Relaxed structures: SrIrRh2Ga4

Films of SrIrRh2Ga4 with (10-10) faces were cut to different thicknesses. Each has the bulk's composition, and bare surfaces. Indices refer to the conventional cell of the ordered crystal (R-3m). The in-plane lattice was held at the bulk's, and all atoms relaxed.

The (10-10) surface of SrIrRh2Ga4 (R-3m), 4.8 Å film, relaxed in r2SCAN:
32
Lattice="4.2082 0 0 0 27.9515 0 0 0 16.6345" pbc="T T F"
Rh 2.104 3.161 5.666
Ga 2.104 5.611 5.661
Ga 2.104 25.505 6.238
Ga 0 2.34 6.566
Ir 0 4.915 6.674
Ir 2.104 23.087 6.695
Sr 2.104 9.92 6.763
Ga 2.104 20.614 6.914
Ga 0 7.42 7.026
Ga 2.104 13.059 7.45
Rh 0 25.141 7.404
Rh 2.104 15.58 7.685
Ga 0 22.457 7.7
Ga 2.104 3.856 8.043
Rh 2.104 6.428 8.123
Sr 2.104 0.322 8.218
Sr 0 18.312 8.416
Rh 0 12.207 8.511
Ga 0 14.778 8.592
Rh 0 3.055 8.949
Ga 2.104 24.129 8.935
Ga 0 5.576 9.185
Rh 2.104 21.444 9.23
Ga 2.104 11.215 9.608
Ga 0 25.972 9.72
Sr 0 8.714 9.871
Ir 0 23.499 9.939
Ir 2.104 13.72 9.961
Ga 2.104 16.295 10.068
Ga 0 21.081 10.396
Ga 0 13.024 10.974
Rh 0 15.473 10.968

The (10-10) surface of SrIrRh2Ga4 (R-3m), 4.8 Å film, relaxed in PBEsol:
32
Lattice="4.1967 0 0 0 27.5474 0 0 0 16.6345" pbc="T T F"
Rh 2.098 3.133 5.702
Ga 2.098 5.583 5.695
Ga 2.098 25.213 6.282
Ga 0 2.253 6.542
Ir 0 4.834 6.718
Ir 2.098 22.793 6.703
Sr 2.098 9.784 6.775
Ga 2.098 20.316 6.858
Ga 0 7.322 7.033
Ga 2.098 12.913 7.404
Rh 0 24.78 7.448
Rh 2.098 15.444 7.698
Ga 0 22.099 7.683
Ga 2.098 3.788 8.078
Rh 2.098 6.349 8.182
Sr 2.098 0.342 8.328
Sr 0 18.023 8.307
Rh 0 12.016 8.452
Ga 0 14.577 8.556
Rh 0 2.921 8.937
Ga 2.098 23.814 8.952
Ga 0 5.452 9.23
Rh 2.098 21.132 9.187
Ga 2.098 11.043 9.601
Ga 0 25.597 9.777
Sr 0 8.581 9.859
Ir 2.098 13.531 9.917
Ir 0 23.119 9.932
Ga 2.098 16.112 10.092
Ga 0 20.699 10.352
Ga 0 12.782 10.939
Rh 0 15.232 10.932

The (10-10) surface of SrIrRh2Ga4 (R-3m), 6.1 Å film, relaxed in r2SCAN:
40
Lattice="4.2082 0 0 0 27.9515 0 0 0 17.846" pbc="T T F"
Ga 2.104 5.471 6.507
Rh 2.104 15.36 6.525
Ga 2.104 20.728 6.481
Ga 2.104 12.861 6.574
Ga 2.104 25.619 6.556
Rh 2.104 3.026 6.696
Sr 2.104 9.59 6.745
Ir 2.104 23.177 6.691
Sr 0 18.37 7.309
Ga 0 14.771 7.616
Ga 0 2.235 7.687
Ir 0 4.851 7.706
Ga 0 22.354 7.667
Rh 0 25.05 7.723
Rh 0 12.191 7.797
Ga 0 7.428 7.932
Ga 2.104 16.515 8.723
Sr 2.104 0 8.923
Ga 2.104 3.888 8.904
Rh 2.104 6.631 8.896
Ir 2.104 13.976 8.923
Ga 2.104 24.064 8.942
Rh 2.104 21.321 8.95
Ga 2.104 11.436 9.123
Ga 0 20.524 9.914
Rh 0 15.761 10.049
Rh 0 2.902 10.123
Ir 0 23.1 10.14
Ga 0 5.597 10.179
Ga 0 13.18 10.23
Ga 0 25.717 10.159
Sr 0 9.581 10.537
Sr 2.104 18.361 11.101
Rh 2.104 24.925 11.15
Ir 2.104 4.774 11.155
Ga 2.104 2.333 11.29
Rh 2.104 12.592 11.321
Ga 2.104 15.091 11.272
Ga 2.104 22.48 11.339
Ga 2.104 7.224 11.365

The (10-10) surface of SrIrRh2Ga4 (R-3m), 6.1 Å film, relaxed in PBEsol:
40
Lattice="4.1967 0 0 0 27.5474 0 0 0 17.846" pbc="T T F"
Ga 2.098 20.41 6.27
Rh 2.098 15.185 6.517
Ir 2.098 22.867 6.511
Ga 2.098 25.317 6.464
Ga 2.098 12.674 6.592
Ga 2.098 5.532 6.7
Rh 2.098 3.085 6.82
Sr 2.098 9.4 6.819
Sr 0 18.028 7.112
Ga 0 22.006 7.46
Ga 0 14.538 7.571
Rh 0 24.681 7.604
Ga 0 2.244 7.781
Ir 0 4.847 7.897
Rh 0 11.975 7.856
Ga 0 7.41 8.155
Ga 2.098 16.323 8.688
Rh 2.098 20.977 8.728
Ga 2.098 23.7 8.787
Sr 2.098 0 8.923
Ir 2.098 13.774 8.923
Ga 2.098 3.847 9.059
Rh 2.098 6.57 9.118
Ga 2.098 11.225 9.158
Ga 0 20.137 9.691
Ir 0 22.7 9.949
Rh 0 15.572 9.99
Ga 0 25.304 10.065
Rh 0 2.866 10.242
Ga 0 13.01 10.275
Ga 0 5.541 10.386
Sr 0 9.52 10.734
Sr 2.098 18.148 11.027
Rh 2.098 24.463 11.026
Ga 2.098 22.015 11.146
Ir 2.098 4.681 11.335
Rh 2.098 12.362 11.329
Ga 2.098 14.873 11.254
Ga 2.098 2.23 11.382
Ga 2.098 7.137 11.576
